Computed properties of MgCdGe2O6 (R3)

MgCdGe2O6 was built from MgCdSn2O6 (R3; itself made from CdSnO3 by substitution) by replacing Sn by Ge.

We optimised the atoms and lattice with plane-wave PBE in GPAW, keeping the symmetry. For comparison we relaxed it with the machine-learned potential PET-MAD-S 1.6.

Computing times, on virtual CPUs of a shared server
Method | k-points | One run
PBE (GPAW) | 7×7×7 | 3.8 min on 4 CPUs
PET-MAD-S 1.6 | n/a | under 1 s on 1 CPU
One run is the wall time to compute the 10-atom cell from scratch, at fixed geometry with those k-points, plus any analysis of its bands, orbitals and charges, which differs between methods.

Property | PBE | PET-MAD-S 1.6
Band gap (eV) | 2.30 | n/a
Formation energy (eV/atom) | −1.751 | n/a
Volume per atom (Å³) | 10.91 | 10.47
Bulk modulus (GPa) | n/a | 173

In PBE the gap is indirect; the valence edge is mainly O p; the conduction edge is mainly O s and Ge s.

At 0 K, PET-MAD-S 1.6 finds no imaginary vibration in a supercell of 80 atoms.

The crystal is trigonal (R3). Its primitive cell in POSCAR format:
MgCdGe2O6
1.0
2.5565 1.476 4.8209
-2.5565 1.476 4.8209
0 -2.9519 4.8209
O Mg Cd Ge
6 1 1 2
Direct
0.4382 0.015 0.816
0.2217 0.5593 0.9365
0.9365 0.2217 0.5593
0.015 0.816 0.4382
0.816 0.4382 0.015
0.5593 0.9365 0.2217
0.6398 0.6398 0.6398
0.3713 0.3713 0.3713
0.1584 0.1584 0.1584
0.8439 0.8439 0.8439

Mg has 6 O at 2.07 to 2.26 Å; Cd has 6 O at 2.18 to 2.49 Å; Ge has 6 O at 1.90 to 1.98 Å.